Relaxed structures: Ge6SiC

In Ge6SiC, one Ge atom in 24 (site 3 of 6) was replaced by B, Ga or In. All runs used one cell of 32 atoms, in which the atoms and the lattice relaxed.

B substituting for Ge (site 3 of 6) in Ge6SiC (P3m1), 1 in 24, relaxed in PBEsol:
{"group": "P3m1", "cell": {"a": 7.494, "c": 12.46}, "sites": [["B", "1a", 0, 0, 0.3367], ["C", "1b", "1/3", "2/3", 0.91], ["C", "3d", 0.3278, 0.1639, 0.9122], ["Ge", "1a", 0, 0, 0.1671], ["Ge", "1b", "1/3", "2/3", 0.068], ["Ge", "1b", "1/3", "2/3", 0.41], ["Ge", "1c", "2/3", "1/3", 0.6606], ["Ge", "1c", "2/3", "1/3", 0.8633], ["Ge", "3d", 0.1654, 0.3308, 0.8637], ["Ge", "3d", 0.1656, 0.3311, 0.6673], ["Ge", "3d", 0.296, 0.148, 0.4015], ["Ge", "3d", 0.3246, 0.1623, 0.0713], ["Ge", "3d", 0.5004, 0.0007, 0.1462], ["Ge", "3d", 0.5031, 0.0063, 0.3395], ["Si", "1b", "1/3", "2/3", 0.5999], ["Si", "3d", 0.3294, 0.1647, 0.593]]}

Ga substituting for Ge (site 3 of 6) in Ge6SiC (P3m1), 1 in 24, relaxed in PBEsol:
{"group": "P3m1", "cell": {"a": 7.574, "c": 12.623}, "sites": [["C", "1b", "1/3", "2/3", 0.9114], ["C", "3d", 0.3359, 0.1679, 0.9095], ["Ga", "1a", 0, 0, 0.3313], ["Ge", "1a", 0, 0, 0.1425], ["Ge", "1b", "1/3", "2/3", 0.069], ["Ge", "1b", "1/3", "2/3", 0.409], ["Ge", "1c", "2/3", "1/3", 0.6689], ["Ge", "1c", "2/3", "1/3", 0.8634], ["Ge", "3d", 0.1669, 0.3338, 0.6676], ["Ge", "3d", 0.1673, 0.3346, 0.8638], ["Ge", "3d", 0.3263, 0.1631, 0.4124], ["Ge", "3d", 0.3324, 0.1662, 0.0662], ["Ge", "3d", 0.5008, 0.0015, 0.1444], ["Ge", "3d", 0.5023, 0.0046, 0.3378], ["Si", "1b", "1/3", "2/3", 0.5985], ["Si", "3d", 0.3346, 0.1673, 0.6002]]}

In substituting for Ge (site 3 of 6) in Ge6SiC (P3m1), 1 in 24, relaxed in PBEsol:
{"group": "P3m1", "cell": {"a": 7.605, "c": 12.719}, "sites": [["C", "1b", "1/3", "2/3", 0.9118], ["C", "3d", 0.3413, 0.1706, 0.908], ["Ge", "1a", 0, 0, 0.1288], ["Ge", "1b", "1/3", "2/3", 0.069], ["Ge", "1b", "1/3", "2/3", 0.4096], ["Ge", "1c", "2/3", "1/3", 0.6725], ["Ge", "1c", "2/3", "1/3", 0.8638], ["Ge", "3d", 0.1677, 0.3354, 0.6687], ["Ge", "3d", 0.1686, 0.3372, 0.8648], ["Ge", "3d", 0.3367, 0.1683, 0.0635], ["Ge", "3d", 0.3412, 0.1706, 0.4182], ["Ge", "3d", 0.5008, 0.0017, 0.1431], ["Ge", "3d", 0.5013, 0.0027, 0.3365], ["In", "1a", 0, 0, 0.3257], ["Si", "1b", "1/3", "2/3", 0.5984], ["Si", "3d", 0.3361, 0.1681, 0.6041]]}
